Relaxed structures: Nb2Mn3Rh

One point defect at a time was put into Nb2Mn3Rh: Mn vacancy; Nb-on-Rh antisite. The perfect cell has 36 atoms. Its lattice was held, and the atoms relaxed.

Nb2Mn3Rh (P63/mmc), relaxed in r2SCAN+rVV10:
{"group": "P6_3/mmc", "cell": {"a": 4.736, "c": 8.274}, "sites": [["Mn", "6h", 0.1762, 0.3523, 0.25], ["Nb", "4f", "1/3", "2/3", 0.5733], ["Rh", "2a", 0, 0, 0]]}

A neutral Mn vacancy in Nb2Mn3Rh (P63/mmc), 36-atom cell, relaxed in r2SCAN (doubtful: the result may have an error that comes from the set-up or the analysis):
{"group": "Amm2", "cell": {"a": 8.301, "b": 14.237, "c": 8.22}, "sites": [["Mn", "2a", 0, 0, 0.8326], ["Mn", "4d", 0, 0.0779, 0.0752], ["Mn", "4d", 0, 0.0887, 0.5763], ["Mn", "4d", 0, 0.1665, 0.3463], ["Mn", "4d", 0, 0.2476, 0.5824], ["Mn", "4e", 0.5, 0.0737, 0.2628], ["Mn", "4e", 0.5, 0.0891, 0.75], ["Mn", "4e", 0.5, 0.1642, 0.9941], ["Mn", "4e", 0.5, 0.2441, 0.7543], ["Nb", "4c", 0.1765, 0, 0.331], ["Nb", "4c", 0.3248, 0, 0.999], ["Nb", "8f", 0.1759, 0.1673, 0.8349], ["Nb", "8f", 0.3246, 0.1675, 0.5015], ["Rh", "4c", 0.2574, 0, 0.6582], ["Rh", "8f", 0.2509, 0.1654, 0.1683]]}

A neutral Mn vacancy in Nb2Mn3Rh (P63/mmc), 36-atom cell, relaxed in PBEsol (doubtful: the result may have an error that comes from the set-up or the analysis):
{"group": "Amm2", "cell": {"a": 8.172, "b": 14.229, "c": 8.215}, "sites": [["Mn", "2b", 0.5, 0, 0.4993], ["Mn", "4d", 0, 0.0736, 0.9301], ["Mn", "4d", 0, 0.0892, 0.4176], ["Mn", "4d", 0, 0.1637, 0.6603], ["Mn", "4d", 0, 0.244, 0.421], ["Mn", "4e", 0.5, 0.0777, 0.7414], ["Mn", "4e", 0.5, 0.0891, 0.2427], ["Mn", "4e", 0.5, 0.1665, 0.013], ["Mn", "4e", 0.5, 0.2472, 0.2488], ["Nb", "4c", 0.1781, 0, 0.665], ["Nb", "4c", 0.3211, 0, 0.9974], ["Nb", "8f", 0.1782, 0.1673, 0.1684], ["Nb", "8f", 0.3218, 0.1674, 0.5017], ["Rh", "4c", 0.2428, 0, 0.3248], ["Rh", "8f", 0.2492, 0.1655, 0.8349]]}

A neutral Mn vacancy in Nb2Mn3Rh (P63/mmc), 36-atom cell, relaxed in r2SCAN+rVV10 (doubtful: the result may have an error that comes from the set-up or the analysis):
{"group": "Amm2", "cell": {"a": 8.274, "b": 14.207, "c": 8.203}, "sites": [["Mn", "2a", 0, 0, 0.8324], ["Mn", "4d", 0, 0.0779, 0.0752], ["Mn", "4d", 0, 0.0887, 0.5763], ["Mn", "4d", 0, 0.1665, 0.3462], ["Mn", "4d", 0, 0.2477, 0.5825], ["Mn", "4e", 0.5, 0.0738, 0.2636], ["Mn", "4e", 0.5, 0.089, 0.75], ["Mn", "4e", 0.5, 0.1642, 0.9942], ["Mn", "4e", 0.5, 0.2442, 0.7542], ["Nb", "4c", 0.1769, 0, 0.331], ["Nb", "4c", 0.3246, 0, 0.999], ["Nb", "8f", 0.1762, 0.1673, 0.8347], ["Nb", "8f", 0.3242, 0.1675, 0.5015], ["Rh", "4c", 0.2576, 0, 0.658], ["Rh", "8f", 0.2509, 0.1653, 0.1682]]}

A neutral Nb-on-Rh antisite in Nb2Mn3Rh (P63/mmc), 36-atom cell, relaxed in r2SCAN:
{"group": "P-31m", "cell": {"a": 8.22, "c": 8.301}, "sites": [["Mn", "6k", 0, 0.1783, 0.7451], ["Mn", "12l", 0.1587, 0.4898, 0.7496], ["Nb", "1a", 0, 0, 0], ["Nb", "6k", 0, 0.3353, 0.4297], ["Nb", "6k", 0, 0.3376, 0.0748], ["Rh", "1b", 0, 0, 0.5], ["Rh", "2c", "1/3", "2/3", 0], ["Rh", "2d", "1/3", "2/3", 0.5]]}

A neutral Nb-on-Rh antisite in Nb2Mn3Rh (P63/mmc), 36-atom cell, relaxed in PBEsol:
{"group": "P-31m", "cell": {"a": 8.215, "c": 8.172}, "sites": [["Mn", "6k", 0, 0.1788, 0.7455], ["Mn", "12l", 0.1584, 0.4892, 0.7497], ["Nb", "1a", 0, 0, 0], ["Nb", "6k", 0, 0.3349, 0.4313], ["Nb", "6k", 0, 0.3375, 0.0719], ["Rh", "1b", 0, 0, 0.5], ["Rh", "2c", "1/3", "2/3", 0], ["Rh", "2d", "1/3", "2/3", 0.5]]}

A neutral Nb-on-Rh antisite in Nb2Mn3Rh (P63/mmc), 36-atom cell, relaxed in r2SCAN+rVV10:
{"group": "P-31m", "cell": {"a": 8.203, "c": 8.274}, "sites": [["Mn", "6k", 0, 0.1782, 0.7451], ["Mn", "12l", 0.1588, 0.4899, 0.7496], ["Nb", "1a", 0, 0, 0], ["Nb", "6k", 0, 0.3352, 0.4299], ["Nb", "6k", 0, 0.3376, 0.0745], ["Rh", "1b", 0, 0, 0.5], ["Rh", "2c", "1/3", "2/3", 0], ["Rh", "2d", "1/3", "2/3", 0.5]]}
